Relaxed structures: Nb6C5

A uniaxial stress strained Nb6C5 along [100]. Positive strain is tensile. The atoms and the rest of the lattice relaxed, so that the only stress is the imposed one.

Nb6C5 (C2/m), -2.4% uniaxial strain along [100], relaxed in PBE (Quantum ESPRESSO):
{"group": "C2/m", "cell": {"a": 5.363, "b": 9.547, "c": 5.504, "beta": 109.39}, "sites": [["C", "2d", 0, 0.5, 0.5], ["C", "4g", 0, 0.3358, 0], ["C", "4h", 0, 0.1665, 0.5], ["Nb", "4i", 0.2373, 0.5, 0.2623], ["Nb", "8j", 0.242, 0.3237, 0.7462]]}

Nb6C5 (C2/m), -1.2% uniaxial strain along [100], relaxed in PBE (Quantum ESPRESSO):
{"group": "C2/m", "cell": {"a": 5.429, "b": 9.517, "c": 5.492, "beta": 109.5}, "sites": [["C", "2d", 0, 0.5, 0.5], ["C", "4g", 0, 0.3355, 0], ["C", "4h", 0, 0.1666, 0.5], ["Nb", "4i", 0.2365, 0.5, 0.2632], ["Nb", "8j", 0.2413, 0.3235, 0.7461]]}

Nb6C5 (C2/m), +1.2% uniaxial strain along [100], relaxed in PBE (Quantum ESPRESSO):
{"group": "C2/m", "cell": {"a": 5.561, "b": 9.467, "c": 5.471, "beta": 109.84}, "sites": [["C", "2d", 0, 0.5, 0.5], ["C", "4g", 0, 0.3348, 0], ["C", "4h", 0, 0.1666, 0.5], ["Nb", "4i", 0.2346, 0.5, 0.2653], ["Nb", "8j", 0.2396, 0.3234, 0.7462]]}

Nb6C5 (C2/m), +2.4% uniaxial strain along [100], relaxed in PBE (Quantum ESPRESSO):
{"group": "C2/m", "cell": {"a": 5.627, "b": 9.445, "c": 5.463, "beta": 110.06}, "sites": [["C", "2d", 0, 0.5, 0.5], ["C", "4g", 0, 0.3344, 0], ["C", "4h", 0, 0.1665, 0.5], ["Nb", "4i", 0.2336, 0.5, 0.2663], ["Nb", "8j", 0.2384, 0.3232, 0.7464]]}

Nb6C5 (C2/m), +2.4% uniaxial strain along [100], other dimensions held, relaxed in PBE (Quantum ESPRESSO):
{"group": "C2/m", "cell": {"a": 5.627, "b": 9.491, "c": 5.496, "beta": 110.09}, "sites": [["C", "2d", 0, 0.5, 0.5], ["C", "4g", 0, 0.3344, 0], ["C", "4h", 0, 0.1664, 0.5], ["Nb", "4i", 0.233, 0.5, 0.267], ["Nb", "8j", 0.2379, 0.3226, 0.7461]]}
